Relaxed structures: Ca2FeWO6

In Ca2FeWO6, one W atom in 4 was replaced by Nb, Mo or Ta. All runs used one cell of 40 atoms, in which the atoms and the lattice relaxed.

Ca2FeWO6 (R3), spin-polarized, relaxed in r2SCAN:
{"group": "R3", "cell": {"a": 5.527, "c": 13.243}, "sites": [["Ca", "3a", 0, 0, 0.488], ["Ca", "3a", 0, 0, 0.9859], ["Fe", "3a", 0, 0, 0.73], ["O", "9b", 0.0111, 0.4261, 0.9753], ["O", "9b", 0.0945, 0.744, 0.8109], ["W", "3a", 0, 0, 0.229]]}

Ca2FeWO6 (R3), spin-polarized, relaxed in PBEsol:
{"group": "R3", "cell": {"a": 5.475, "c": 13.353}, "sites": [["Ca", "3a", 0, 0, 0.0076], ["Ca", "3a", 0, 0, 0.5067], ["Fe", "3a", 0, 0, 0.2694], ["O", "9b", 0.0166, 0.5891, 0.5244], ["O", "9b", 0.091, 0.3395, 0.3602], ["W", "3a", 0, 0, 0.7712]]}

Ca2FeWO6 (R3), spin-polarized, relaxed in HSE06:
{"group": "R3", "cell": {"a": 5.554, "c": 13.401}, "sites": [["Ca", "3a", 0, 0, 0.0048], ["Ca", "3a", 0, 0, 0.5017], ["Fe", "3a", 0, 0, 0.2673], ["O", "9b", 0.0288, 0.6023, 0.5252], ["O", "9b", 0.0908, 0.3489, 0.3627], ["W", "3a", 0, 0, 0.7711]]}

Nb substituting for W in Ca2FeWO6 (R3), 1 in 4, spin-polarized, relaxed in r2SCAN:
{"group": "R3", "cell": {"a": 11.035, "c": 13.418}, "sites": [["Ca", "3a", 0, 0, 0.0044], ["Ca", "3a", 0, 0, 0.5062], ["Ca", "9b", 0.0013, 0.5013, 0.0079], ["Ca", "9b", 0.1643, 0.8304, 0.8415], ["Fe", "3a", 0, 0, 0.7679], ["Fe", "9b", 0.1655, 0.334, 0.1022], ["Nb", "3a", 0, 0, 0.2696], ["O", "9b", 0.0038, 0.2948, 0.5308], ["O", "9b", 0.0088, 0.7933, 0.5258], ["O", "9b", 0.0447, 0.8758, 0.1946], ["O", "9b", 0.0477, 0.1752, 0.6904], ["O", "9b", 0.048, 0.6752, 0.688], ["O", "9b", 0.1325, 0.4527, 0.6929], ["O", "9b", 0.1605, 0.0382, 0.3617], ["O", "9b", 0.1703, 0.123, 0.8591], ["W", "9b", 0.1661, 0.3338, 0.6043]]}

Nb substituting for W in Ca2FeWO6 (R3), 1 in 4, spin-polarized, relaxed in PBEsol:
{"group": "R3", "cell": {"a": 10.953, "c": 13.409}, "sites": [["Ca", "3a", 0, 0, 0.008], ["Ca", "3a", 0, 0, 0.5012], ["Ca", "9b", 0.0016, 0.5003, 0.0041], ["Ca", "9b", 0.1665, 0.8321, 0.8409], ["Fe", "3a", 0, 0, 0.7697], ["Fe", "9b", 0.1667, 0.3338, 0.102], ["Nb", "3a", 0, 0, 0.2688], ["O", "9b", 0.0026, 0.2913, 0.5288], ["O", "9b", 0.0047, 0.7925, 0.5267], ["O", "9b", 0.0446, 0.8754, 0.1919], ["O", "9b", 0.0464, 0.6744, 0.6898], ["O", "9b", 0.0479, 0.1755, 0.692], ["O", "9b", 0.1288, 0.4525, 0.6918], ["O", "9b", 0.1618, 0.0396, 0.3591], ["O", "9b", 0.1696, 0.1234, 0.861], ["W", "9b", 0.0004, 0.5002, 0.2713]]}

Nb substituting for W in Ca2FeWO6 (R3), 1 in 4, spin-polarized, relaxed in HSE06:
{"group": "R3", "cell": {"a": 11.036, "c": 13.639}, "sites": [["Ca", "3a", 0, 0, 0.5027], ["Ca", "3a", 0, 0, 0.9895], ["Ca", "9b", 0.0042, 0.503, 0.4987], ["Ca", "9b", 0.1663, 0.3352, 0.335], ["Fe", "3a", 0, 0, 0.2397], ["Fe", "9b", 0.0022, 0.4989, 0.2323], ["Nb", "3a", 0, 0, 0.7312], ["O", "9b", 0.0144, 0.7123, 0.9772], ["O", "9b", 0.0196, 0.2174, 0.9728], ["O", "9b", 0.0367, 0.1584, 0.6405], ["O", "9b", 0.043, 0.8751, 0.136], ["O", "9b", 0.0443, 0.3698, 0.1318], ["O", "9b", 0.1301, 0.6771, 0.1365], ["O", "9b", 0.1673, 0.1221, 0.8066], ["O", "9b", 0.1725, 0.0446, 0.3061], ["W", "9b", 0.0047, 0.5046, 0.7302]]}

Mo substituting for W in Ca2FeWO6 (R3), 1 in 4, spin-polarized, relaxed in r2SCAN (doubtful):
{"group": "R3", "cell": {"a": 11.007, "c": 13.301}, "sites": [["Ca", "3a", 0, 0, 0.0335], ["Ca", "3a", 0, 0, 0.5078], ["Ca", "9b", 0.0021, 0.5002, 0.0158], ["Ca", "9b", 0.167, 0.8314, 0.8554], ["Fe", "3a", 0, 0, 0.7712], ["Fe", "9b", 0.1666, 0.3334, 0.1041], ["Mo", "3a", 0, 0, 0.2713], ["O", "9b", 0.0045, 0.2911, 0.5253], ["O", "9b", 0.0069, 0.7932, 0.5229], ["O", "9b", 0.0455, 0.879, 0.1878], ["O", "9b", 0.0468, 0.6718, 0.6851], ["O", "9b", 0.0491, 0.1744, 0.6887], ["O", "9b", 0.1271, 0.4522, 0.6877], ["O", "9b", 0.1661, 0.0452, 0.3552], ["O", "9b", 0.174, 0.1249, 0.8548], ["W", "9b", 0.1666, 0.8332, 0.6045]]}

Mo substituting for W in Ca2FeWO6 (R3), 1 in 4, spin-polarized, relaxed in PBEsol:
{"group": "R3", "cell": {"a": 10.938, "c": 13.343}, "sites": [["Ca", "3a", 0, 0, 0.0091], ["Ca", "3a", 0, 0, 0.5036], ["Ca", "9b", 0.0041, 0.5009, 0.0065], ["Ca", "9b", 0.1685, 0.8313, 0.8427], ["Fe", "3a", 0, 0, 0.7706], ["Fe", "9b", 0.1666, 0.8332, 0.1028], ["Mo", "3a", 0, 0, 0.2697], ["O", "9b", 0.0026, 0.7915, 0.5282], ["O", "9b", 0.0053, 0.2917, 0.526], ["O", "9b", 0.0453, 0.1749, 0.692], ["O", "9b", 0.0466, 0.6767, 0.6926], ["O", "9b", 0.0476, 0.8804, 0.192], ["O", "9b", 0.1277, 0.4526, 0.6908], ["O", "9b", 0.1621, 0.0448, 0.357], ["O", "9b", 0.1695, 0.1263, 0.8619], ["W", "9b", 0.0007, 0.5007, 0.2719]]}

Ta substituting for W in Ca2FeWO6 (R3), 1 in 4, spin-polarized, relaxed in r2SCAN:
{"group": "R3", "cell": {"a": 11.035, "c": 13.422}, "sites": [["Ca", "3a", 0, 0, 0.0076], ["Ca", "3a", 0, 0, 0.5051], ["Ca", "9b", 0.0007, 0.5012, 0.5076], ["Ca", "9b", 0.1643, 0.8302, 0.3408], ["Fe", "3a", 0, 0, 0.2678], ["Fe", "9b", 0.1654, 0.3337, 0.6022], ["O", "9b", 0.0039, 0.2948, 0.0304], ["O", "9b", 0.0085, 0.793, 0.0256], ["O", "9b", 0.0444, 0.876, 0.6943], ["O", "9b", 0.0476, 0.175, 0.1898], ["O", "9b", 0.0482, 0.6754, 0.1879], ["O", "9b", 0.1323, 0.4525, 0.1925], ["O", "9b", 0.1603, 0.0379, 0.8615], ["O", "9b", 0.1703, 0.1232, 0.3588], ["Ta", "3a", 0, 0, 0.7705], ["W", "9b", 0.1662, 0.334, 0.1039]]}

Ta substituting for W in Ca2FeWO6 (R3), 1 in 4, spin-polarized, relaxed in PBEsol:
{"group": "R3", "cell": {"a": 10.957, "c": 13.414}, "sites": [["Ca", "3a", 0, 0, 0.0082], ["Ca", "3a", 0, 0, 0.5028], ["Ca", "9b", 0.0006, 0.5001, 0.0041], ["Ca", "9b", 0.1661, 0.8323, 0.8405], ["Fe", "3a", 0, 0, 0.7694], ["Fe", "9b", 0.1665, 0.3336, 0.102], ["O", "9b", 0.0023, 0.2913, 0.529], ["O", "9b", 0.0048, 0.7922, 0.5265], ["O", "9b", 0.0434, 0.8749, 0.1922], ["O", "9b", 0.0467, 0.6742, 0.6896], ["O", "9b", 0.0482, 0.1754, 0.6916], ["O", "9b", 0.1289, 0.4525, 0.6919], ["O", "9b", 0.1611, 0.0381, 0.3595], ["O", "9b", 0.1696, 0.1231, 0.8606], ["Ta", "3a", 0, 0, 0.2696], ["W", "9b", 0.0001, 0.5, 0.2711]]}

Ta substituting for W in Ca2FeWO6 (R3), 1 in 4, spin-polarized, relaxed in HSE06:
{"group": "R3", "cell": {"a": 11.04, "c": 13.647}, "sites": [["Ca", "3a", 0, 0, 0.0013], ["Ca", "3a", 0, 0, 0.4888], ["Ca", "9b", 0.0041, 0.5029, 0.9988], ["Ca", "9b", 0.166, 0.3345, 0.8349], ["Fe", "3a", 0, 0, 0.7395], ["Fe", "9b", 0.0019, 0.4988, 0.7319], ["O", "9b", 0.0144, 0.7123, 0.477], ["O", "9b", 0.0196, 0.2175, 0.4727], ["O", "9b", 0.0362, 0.1584, 0.14], ["O", "9b", 0.043, 0.8751, 0.6358], ["O", "9b", 0.0444, 0.3698, 0.6315], ["O", "9b", 0.1302, 0.6772, 0.6361], ["O", "9b", 0.1675, 0.1226, 0.3064], ["O", "9b", 0.1724, 0.0447, 0.8059], ["Ta", "3a", 0, 0, 0.2301], ["W", "9b", 0.0049, 0.5048, 0.2301]]}
